Computed properties of InAu3O2 (R-3m)

InAu3O2 was derived from InCu3O2 (R-3m; itself made from Cu2O by substitution) by replacing Cu by Au.

How was it computed?
PBEsol: plane-wave DFT (Quantum ESPRESSO), gave the structure
SevenNet-0: machine-learned potential, relaxed for itself

Computing times, on virtual CPUs of a shared server
Method | k-points | One run
PBEsol (Quantum ESPRESSO) | 7×7×7 | 2 min on 2 CPUs
SevenNet-0 | n/a | under 1 s on 1 CPU
One run is the wall time to compute the 6-atom cell from scratch, at fixed geometry with those k-points, plus any analysis of its bands, orbitals and charges, which differs between methods.

The density of states is a broadened average over interpolated bands, and can be 20% or more from the value at the Fermi level itself. The orbitals' densities at the program's own Fermi level add up to more than the PBEsol density of states. Two such values in three are over 10% too low, and some by half.

Where are the atoms?
The crystal is trigonal (R-3m). Its primitive cell in JSON:
{"lattice_angstrom": [[3.1055, 1.793, 3.3768], [-3.1055, 1.793, 3.3768], [0.0, -3.5859, 3.3768]], "species": ["O", "O", "Au", "Au", "Au", "In"], "fractional": [[0.2375, 0.2375, 0.2375], [0.7625, 0.7625, 0.7625], [0.0, 0.5, 0.5], [0.5, 0.0, 0.5], [0.5, 0.5, 0.0], [0.0, 0.0, 0.0]]}

What is known of its stability?
At 0 K, SevenNet-0 finds it unstable, with imaginary vibration at the zone centre (down to 86i cm⁻¹).

What does the calculation predict?
Method | Formation energy (eV/atom) | Volume per atom (Å³) | Density of states at E_F (states/eV per atom)
PBEsol | −0.107 | 18.80 | 0.05
SevenNet-0 | −0.157 | 19.52 | n/a

It has no band gap in PBEsol. In GPAW, PBEsol gives a formation energy of −0.062 eV/atom.